Relaxed structures: GeBiSbS4

In GeBiSbS4, every Bi atom was replaced by Sc, Ga, Y or In. Each began in the structure of GeBiSbS4, and the atoms and the lattice relaxed within its symmetry.

GeYSbS4 (I-4m2), held on the lattice of GeBiSbS4, relaxed in PBEsol (VASP):
{"group": "I-4m2", "cell": {"a": 5.484, "c": 10.758}, "sites": [["Ge", "2a", 0, 0, 0], ["S", "4e", 0, 0, 0.2477], ["S", "4f", 0, 0.5, 0.0013], ["Sb", "2b", 0, 0, 0.5], ["Y", "2d", 0, 0.5, 0.75]]}
